Crystal record: SnGe4Se3Te2 (R3m)

The starting structure is that of GeSe (Fm-3m), with 1/5 of the Ge replaced by Sn and 2/5 of the Se replaced by Te in one ordered arrangement.

We optimised the atoms and lattice with plane-wave PBEsol in VASP, keeping the symmetry. We then ran mBJ (VASP) on the result. For comparison we relaxed it with the machine-learned potential PET-OMAD-S.

Computing times, on virtual CPUs of a shared Intel Xeon server
Method | k-points | One run
PBEsol (VASP) | 9×9×9 | 2.7 min on 6 CPUs
mBJ (VASP) | 9×9×9 | 48 min on 1 CPU
r2SCANh (VASP) | 5×5×5 | 7.4 min on 16 CPUs
PET-OMAD-S | n/a | under 1 s on 1 CPU
One run is the wall time to compute the 10-atom cell from scratch, at fixed geometry with those k-points, plus any analysis of its bands, orbitals and charges, which differs between methods.

Spin-orbit coupling is left out of the properties listed below, though the crystal holds Te.

The crystal is trigonal (R3m). Its primitive cell in extended XYZ format, in Å:
10
Lattice="-2.0364 3.5271 0 2.0364 3.5271 0 2.0364 -1.1757 -17.0113" pbc="T T T"
Ge 0 2.351 -16.874
Ge 0 2.351 -7.067
Ge 2.036 3.527 -10.198
Ge 2.036 1.176 -13.757
Se 2.036 3.527 -5.267
Se 0 4.703 -8.404
Se 2.036 3.527 -15.093
Sn 0 4.703 -3.687
Te 0 2.351 -1.435
Te 0 2.351 -11.779

Sn has 3 Se at 2.83 and 3 Te at 3.26 Å.

At 0 K, PET-OMAD-S finds no imaginary vibration in a supercell of 40 atoms.

Property | Method and value
Band gap (eV) | PBEsol gives 0.28, mBJ gives 0.43
Formation energy (eV/atom) | PBEsol gives −0.211, PET-OMAD-S gives −0.214
Volume per atom (Å³) | PBEsol gives 24.44, PET-OMAD-S gives 24.48
Bulk modulus (GPa) | PET-OMAD-S gives 41
Harmonic-mean electron mass (m_e) | mBJ gives 0.400
Harmonic-mean hole mass (m_e) | mBJ gives 0.08

The PBEsol gap is so narrow that the bands may be crossed or inverted. Local-orbital PBEsol in the program SIESTA disagrees on the harmonic-mean electron mass, giving 0.215 m_e.